Relaxed structures: Hf3ZrS8

In Hf3ZrS8, every Zr atom was replaced by Ti, Nb or Sn. Each began in the structure of Hf3ZrS8, and the atoms and the lattice relaxed within its symmetry.

Hf3TiS8 (P-4m2), held on the lattice of Hf3ZrS8, relaxed in PBE (VASP):
{"group": "P-4m2", "cell": {"a": 4.384, "c": 12.821}, "sites": [["Hf", "1c", 0.5, 0.5, 0.5], ["Hf", "2e", 0, 0, 0.2466], ["S", "2g", 0, 0.5, 0.0908], ["S", "2g", 0, 0.5, 0.3452], ["S", "2g", 0, 0.5, 0.5985], ["S", "2g", 0, 0.5, 0.8513], ["Ti", "1b", 0.5, 0.5, 0]]}
